Crystal record: In4Br3ClF4 (P1)

In4Br3ClF4 was derived from InClF (C2/m) by replacing 75% of the Cl by Br in an ordered pattern.

The geometry is from HSE06+D3 (VASP, 520 eV cutoff). Values from r2SCAN+D3(BJ) (VASP) and the machine-learned potential PET-MAD-S 1.6+D3(BJ) follow a separate relaxation.

Computing times, on virtual CPUs of a shared Intel Xeon server
Method | k-points | One run
HSE06+D3 (VASP) | 2×2×2 | 5.1 min on 12 CPUs
r2SCAN+D3(BJ) (VASP) | 5×4×4 | 4.1 min on 16 CPUs
PET-MAD-S 1.6+D3(BJ) | n/a | under 1 s on 1 CPU
One run is the wall time to compute the 12-atom cell from scratch, at fixed geometry with those k-points, plus any analysis of its bands, orbitals and charges, which differs between methods. Semilocal runs correct the energies, forces and stresses of HSE06+D3 (VASP) for a coarse k-mesh, and a single run's time leaves them out.

The formation energy's elemental references include the Br2 molecule. HSE06+D3 (VASP): In tests on layered crystals, this functional mostly had a layer's own lattice within 1%, but put the layers 2 to 3% too far apart. The HSE06+D3 k-mesh is coarse, which can put its gap about 0.1 eV off.

The crystal is triclinic, P1 (No. 1), with a = 5.519 Å, b = 7.643 Å, c = 8.619 Å, α = 63.8°, β = 78.6°, γ = 69.8°. Its sites are F (0.637, 0.880, 0.924), (0.636, 0.377, 0.923), (0.362, 0.122, 0.074), (0.364, 0.624, 0.071); Br (0.726, 0.153, 0.334), (0.737, 0.648, 0.335), (0.269, 0.851, 0.662); Cl (0.269, 0.340, 0.683); In (0.232, 0.991, 0.905), (0.232, 0.488, 0.904), (0.768, 0.012, 0.093), (0.768, 0.513, 0.092).

Property | HSE06+D3 | r2SCAN+D3(BJ) | PET-MAD-S 1.6+D3(BJ)
Band gap (eV) | 3.28 | 2.66 | n/a
Formation energy (eV/atom) | n/a | −1.846 | −1.836
Volume per atom (Å³) | 25.49 | 24.73 | 24.95
Bulk modulus (GPa) | n/a | n/a | 17
Harmonic-mean electron mass (m_e) | n/a | 0.625 | n/a

In HSE06+D3 the gap is direct in this ordered cell.

At 0 K, PET-MAD-S 1.6+D3(BJ) finds no imaginary vibration in a supercell of 24 atoms.